Ba2CuAgNi2F12 (C2)

This crystal was derived from BaAgNiF6 (C2) by replacing 50% of the Ag by Cu in an ordered pattern.

We optimised the atoms and lattice with plane-wave PBEsol in VASP, keeping the symmetry. We then ran the hybrid HSE06 (VASP) on the result.

Computing times, on virtual CPUs of a shared Intel Xeon server
Method | k-points | One run
PBEsol (VASP) | 4×3×3 | 5.7 min on 16 CPUs
MS0 (VASP) | 4×3×3 | 12 min on 12 CPUs
HSE06 (VASP) | 2×2×2 | 11 min on 16 CPUs
One run is the wall time to compute the 18-atom cell from scratch, at fixed geometry with those k-points, plus any analysis of its bands, orbitals and charges, which differs between methods.

The spins were started parallel, and another order may lie lower.

The crystal is monoclinic (C2). Its primitive cell in extended XYZ format, in Å:
18
Lattice="-5.5553 0 -0.0227 2.63 -4.6959 5.3931 2.63 4.6959 5.3931" pbc="T T T"
F 0.499 -1.814 6.512
F -2.27 3.245 6.476
F 1.975 3.245 4.287
F -0.794 -1.814 4.252
F -1.932 0.154 1.155
F -2.178 0.406 6.625
F 1.883 0.406 4.139
F 1.636 0.154 9.608
F -1.925 -3.36 6.357
F 0.972 1.62 6.406
F -1.267 1.62 4.358
F 1.63 -3.36 4.406
Ni -0.148 -3.27 5.382
Ni 2.63 1.696 5.393
Cu 2.63 4.692 5.393
Ag -0.148 -0.002 5.382
Ba -2.894 -1.599 2.729
Ba 2.599 -1.599 8.034

At 0 K, the machine-learned potential PET-OMat-S+D3(BJ) finds it unstable, with imaginary vibration at the zone centre (down to 38i cm⁻¹). Its PBEsol energy of mixing from BaAgNiF6 and BaCuNiF6 in the C2 structure is +3 meV/atom.

Property | Method and value
Band gap (eV) | PBEsol gives 0.00, HSE06 gives 1.22
Formation energy (eV/atom) | PBEsol gives −2.278
Spin moment per atom (μB) | PBEsol gives 0.25, HSE06 gives 0.22
Volume per atom (Å³) | PBEsol gives 15.60

It has no band gap in PBEsol. In GPAW, PBEsol converged to another spin state. PBEsol+DMFT in the program w2dynamics has no result, as it moved more charge than its fixed density allows.